Sr2NiO3F (P4/nmm)

Sr2NiO3F was modelled from Sr2NiO3Cl (P4/nmm) by replacing Cl by F.

We optimised the atoms and lattice with plane-wave r2SCAN, keeping the symmetry. For comparison we relaxed it with the hybrid HSE06 and PBEsol.

Computing times, on virtual CPUs of a shared AMD EPYC server
Method | k-points | One run
r2SCAN | 10×10×3 | 2.1 min on 1 CPU
PBEsol | 10×10×3 | 89 s on 1 CPU
r2SCAN+rVV10 | 10×10×3 | 52 s on 2 CPUs
HSE06 | 10×10×3 | 52 s on 16 CPUs
PBEsol+DMFT (w2dynamics) | 10×10×4 | not given
One run is the wall time to compute the 14-atom cell from scratch, at fixed geometry with those k-points, plus any analysis of its bands, orbitals and charges, which differs between methods. DMFT's k-points and times are for primitive cells, which can have fewer atoms, and one run covers its bands and all the iterations of its loop.

r2SCAN tends to overstate a metal's moments. HSE06 tends to make a metal's bands too wide and its moments too large, so a GGA is often nearer to measurement. Bulk Sr2NiO3F was computed with parallel spins. At its relaxed geometry under PBEsol, the lower of two antiparallel starts ends within 15 meV per magnetic atom, so the true order is left open. That test may not hold for r2SCAN, which finds much larger moments.

The crystal is tetragonal (P4/nmm). Its primitive cell in extended XYZ format, in Å:
14
Lattice="3.7383 0 0 0 3.7383 0 0 0 13.307" pbc="T T T"
O 1.869 0 12.205
O 0 1.869 1.102
O 0 0 3.35
O 1.869 1.869 9.957
O 1.869 1.869 3.35
O 0 0 9.957
F 1.869 0 7.535
F 0 1.869 5.772
Ni 1.869 0 10.278
Ni 0 1.869 3.029
Sr 1.869 0 1.38
Sr 0 1.869 11.927
Sr 1.869 0 5.015
Sr 0 1.869 8.292

At 0 K, PBEsol finds no imaginary vibration at the zone centre.

Property | Method and value
Formation energy (eV/atom) | r2SCAN gives −2.622, HSE06 gives −2.466, PBEsol gives −2.398
Spin moment per atom (μB) | r2SCAN gives 0.14, HSE06 gives 0.14, PBEsol gives 0.14
Volume per atom (Å³) | r2SCAN gives 13.28, HSE06 gives 13.24, PBEsol gives 13.03
Bulk modulus (GPa) | r2SCAN gives 113, PBEsol gives 114

It has no band gap in r2SCAN, and the states at the Fermi level are mainly O p and Ni d. It has none in HSE06 either. Dynamical mean-field theory (PBEsol+DMFT in w2dynamics; U = 8.9 eV and J = 0.93 eV on Ni d; a static U of 12 eV on F p and 8 eV on O p) describes the paramagnet at 600 K. Such results depend on U and J, and some true Mott insulators stay metals. The paramagnet is a metal whose quasiparticles are damped, so its mass enhancement is rough. It has a mass enhancement of 3.1 and unscreened d moments of up to 0.9 μB.

A sample of this composition has been made, with a cell that fits I4/mmm (Tsujimoto et al., 2022).